Crystal record: Sc2TaNbRu4 (P4/nmm)

Sc2TaNbRu4 was built from TiTaRu2 (Fm-3m) by replacing Ti by Sc, then making a 2 + 2 superlattice of Ta and Nb (001) planes.

How was it computed?
We optimised the atoms and lattice with plane-wave PBEsol, keeping the symmetry. For comparison we relaxed it with the machine-learned potential SevenNet-l3i5.

Computing times, on virtual CPUs of a shared Intel Xeon (Granite Rapids) server
Method | k-points | One run
PBEsol | 7×7×3 | 2.2 min on 1 CPU
SevenNet-l3i5 | n/a | 1.4 s on 1 CPU
One run is the wall time to compute the 16-atom cell from scratch, at fixed geometry with those k-points, plus any analysis of its bands, orbitals and charges, which differs between methods.

The density of states is a broadened average over interpolated bands, and can be 20% or more from the value at the Fermi level itself.

What does the calculation predict?
Formation energy (eV/atom): PBEsol gives −0.557, SevenNet-l3i5 gives −0.584
Volume per atom (Å³): PBEsol gives 15.54, SevenNet-l3i5 gives 16.21
Bulk modulus (GPa): PBEsol gives 219, SevenNet-l3i5 gives 197
Density of states within 0.4 eV of E_F (states/eV per atom): PBEsol gives 0.26
Shear modulus (GPa): PBEsol gives 105, SevenNet-l3i5 gives 50
Debye temperature from elasticity (K): PBEsol gives 425, SevenNet-l3i5 gives 301

It has no band gap in PBEsol.

What is known of its stability?
At 0 K, PBEsol finds no imaginary vibration at the zone centre.

Where are the atoms?
The crystal is tetragonal, P4/nmm (No. 129, origin choice 1), with a = 4.445 Å, c = 12.587 Å. Its sites are Sc 2c (1/2, 0, 0.1249), 2c (0, 1/2, 0.3749); Ru 2a (0, 0, 0), 2b (0, 0, 1/2), 4f (0, 0, 0.2506); Nb 2c (0, 1/2, 0.1249); Ta 2c (1/2, 0, 0.3749).